Relaxed structures: Hf3Zr3TaN8

One point defect at a time was put into Hf3Zr3TaN8: Ta-on-Zr antisite; Ta-on-Hf antisite. The perfect cell has 30 atoms. Its lattice was held, and the atoms relaxed.

A neutral Ta-on-Zr antisite in Hf3Zr3TaN8 (R-3m), 30-atom cell, relaxed in r2SCAN:
{"group": "C2/m", "cell": {"a": 11.04, "b": 6.374, "c": 11.084, "beta": 109.39}, "sites": [["Hf", "4i", 0.2483, 0.5, 0.7482], ["Hf", "8j", 0.0007, 0.2494, 0.2521], ["N", "4i", 0.1228, 0, 0.3728], ["N", "4i", 0.123, 0.5, 0.8685], ["N", "4i", 0.128, 0, 0.8644], ["N", "4i", 0.1303, 0.5, 0.3665], ["N", "8j", 0.1276, 0.2363, 0.6295], ["N", "8j", 0.1329, 0.2594, 0.1361], ["Ta", "2c", 0, 0, 0.5], ["Ta", "4i", 0.2492, 0, 0.7501], ["Zr", "2b", 0, 0.5, 0], ["Zr", "4e", 0.25, 0.25, 0], ["Zr", "4f", 0.25, 0.25, 0.5]]}

A neutral Ta-on-Zr antisite in Hf3Zr3TaN8 (R-3m), 30-atom cell, relaxed in PBEsol:
{"group": "C2/m", "cell": {"a": 10.974, "b": 6.336, "c": 11.008, "beta": 109.41}, "sites": [["Hf", "4i", 0.2481, 0.5, 0.7477], ["Hf", "8j", 0.0008, 0.2496, 0.2515], ["N", "4i", 0.1225, 0, 0.374], ["N", "4i", 0.1234, 0.5, 0.8698], ["N", "4i", 0.128, 0, 0.8658], ["N", "4i", 0.1299, 0.5, 0.3676], ["N", "8j", 0.1264, 0.2373, 0.6282], ["N", "8j", 0.1322, 0.2587, 0.1347], ["Ta", "2c", 0, 0, 0.5], ["Ta", "4i", 0.2491, 0, 0.7497], ["Zr", "2b", 0, 0.5, 0], ["Zr", "4e", 0.25, 0.25, 0], ["Zr", "4f", 0.25, 0.25, 0.5]]}

A neutral Ta-on-Hf antisite in Hf3Zr3TaN8 (R-3m), 30-atom cell, relaxed in r2SCAN:
{"group": "C2/m", "cell": {"a": 11.04, "b": 6.374, "c": 11.084, "beta": 109.39}, "sites": [["Hf", "2a", 0, 0, 0], ["Hf", "4e", 0.25, 0.25, 0], ["Hf", "4f", 0.25, 0.25, 0.5], ["N", "4i", 0.1208, 0, 0.3851], ["N", "4i", 0.1208, 0.5, 0.884], ["N", "4i", 0.1265, 0, 0.8793], ["N", "4i", 0.1266, 0.5, 0.381], ["N", "8j", 0.1182, 0.2618, 0.116], ["N", "8j", 0.1184, 0.2456, 0.6149], ["Ta", "2b", 0, 0.5, 0], ["Ta", "2c", 0, 0, 0.5], ["Ta", "2d", 0, 0.5, 0.5], ["Zr", "4i", 0.2478, 0, 0.7478], ["Zr", "8j", 0.0008, 0.2515, 0.7487]]}

A neutral Ta-on-Hf antisite in Hf3Zr3TaN8 (R-3m), 30-atom cell, relaxed in PBEsol:
{"group": "C2/m", "cell": {"a": 10.974, "b": 6.336, "c": 11.008, "beta": 109.41}, "sites": [["Hf", "2a", 0, 0, 0], ["Hf", "4e", 0.25, 0.25, 0], ["Hf", "4f", 0.25, 0.25, 0.5], ["N", "4i", 0.121, 0, 0.3838], ["N", "4i", 0.1211, 0.5, 0.8829], ["N", "4i", 0.1257, 0.5, 0.3804], ["N", "4i", 0.1262, 0, 0.8782], ["N", "8j", 0.1188, 0.2468, 0.616], ["N", "8j", 0.1189, 0.2609, 0.1172], ["Ta", "2b", 0, 0.5, 0], ["Ta", "2c", 0, 0, 0.5], ["Ta", "2d", 0, 0.5, 0.5], ["Zr", "4i", 0.2482, 0, 0.7478], ["Zr", "8j", 0.0005, 0.2512, 0.7491]]}
